Relaxed structures: Mg4CdSe5

Films of Mg4CdSe5 with (11-20) faces were cut to different thicknesses. Each has the bulk's composition, and bare surfaces. Indices refer to the conventional cell of the ordered crystal (R3m). On the cubic axes of the simpler crystal in which Mg and Cd aren't told apart, (11-20) is of the type {110}. The in-plane lattice was held at the bulk's, and all atoms relaxed.

The (11-20) surface of Mg4CdSe5 (R3m), 4.3 Å film, relaxed in PBE (VASP):
20
Lattice="17.5789 0.0002 0 -1.0367 7.3213 0 0 0 15.1359" pbc="T T F"
Se 0.244 5.992 6.214
Se 14.585 3.144 6.317
Se 11.544 0.185 6.368
Se 4.305 1.655 6.369
Se 7.41 4.576 6.379
Mg 13.767 0.957 7.279
Mg 6.533 2.397 7.29
Cd 16.932 3.756 7.268
Mg 9.633 5.333 7.301
Mg 2.412 6.779 7.261
Mg 10.151 1.673 7.835
Mg 6.014 6.058 7.847
Cd 17.451 0.096 7.867
Mg 2.93 3.119 7.875
Mg 13.249 4.618 7.856
Se 7.929 0.916 8.758
Se 11.026 3.845 8.767
Se 3.786 5.316 8.768
Se 14.067 6.805 8.818
Se 0.762 2.332 8.922

The (11-20) surface of Mg4CdSe5 (R3m), 6.4 Å film, relaxed in PBE (VASP):
30
Lattice="17.5789 0.0002 0 -1.0367 7.3213 0 0 0 17.2705" pbc="T T F"
Se 0.073 6.256 6.255
Se 11.385 0.327 6.409
Se 4.19 1.812 6.404
Se 14.392 3.256 6.381
Se 7.249 4.735 6.409
Mg 13.798 0.856 6.887
Mg 6.597 2.352 6.884
Cd 16.88 3.844 6.85
Mg 9.658 5.277 6.885
Mg 2.477 6.754 6.863
Se 7.872 0.974 8.636
Mg 10.471 1.31 8.636
Se 0.702 2.467 8.634
Mg 3.29 2.794 8.635
Se 10.932 3.896 8.635
Mg 13.53 4.234 8.635
Se 3.727 5.384 8.636
Mg 6.332 5.717 8.636
Se 14.044 6.809 8.635
Cd -0.818 7.135 8.635
Mg 13.798 0.855 10.383
Mg 6.596 2.352 10.387
Cd 16.88 3.843 10.419
Mg 9.658 5.276 10.386
Mg 2.476 6.753 10.408
Se 11.385 0.327 10.862
Se 4.189 1.812 10.867
Se 14.392 3.255 10.889
Se 7.249 4.735 10.862
Se 0.072 6.256 11.014

The (11-20) surface of Mg4CdSe5 (R3m), 8.5 Å film, relaxed in PBE (VASP):
40
Lattice="17.5789 0.0002 0 -1.0367 7.3213 0 0 0 19.405" pbc="T T F"
Se 0.092 6.227 6.173
Se 14.405 3.258 6.343
Se 11.368 0.333 6.383
Se 4.192 1.811 6.376
Se 7.262 4.734 6.386
Mg 13.734 0.917 7.017
Mg 6.551 2.403 7.02
Cd 16.86 3.876 6.955
Mg 9.623 5.325 7.03
Mg 2.421 6.803 6.998
Cd -0.932 7.212 8.405
Mg 10.408 1.372 8.513
Mg 3.23 2.859 8.498
Mg 13.503 4.288 8.508
Mg 6.284 5.777 8.506
Se 7.835 1.008 8.727
Se 0.668 2.495 8.713
Se 10.925 3.925 8.722
Se 3.707 5.418 8.713
Se 13.988 6.843 8.712
Se 11.442 0.264 10.683
Se 4.225 1.757 10.693
Se 14.506 3.181 10.692
Se 7.316 4.668 10.678
Se 0.149 6.155 10.691
Mg 14.021 0.627 10.896
Mg 6.801 2.116 10.9
Mg 9.889 5.032 10.892
Mg 2.711 6.519 10.907
Cd -0.415 3.55 10.999
Cd 17.377 0.214 12.449
Mg 10.14 1.663 12.375
Mg 2.937 3.142 12.407
Mg 13.214 4.577 12.388
Mg 6.032 6.062 12.386
Se 7.779 1.073 13.02
Se 10.849 3.992 13.022
Se 3.672 5.471 13.029
Se 13.886 6.918 13.061
Se 0.609 2.566 13.232
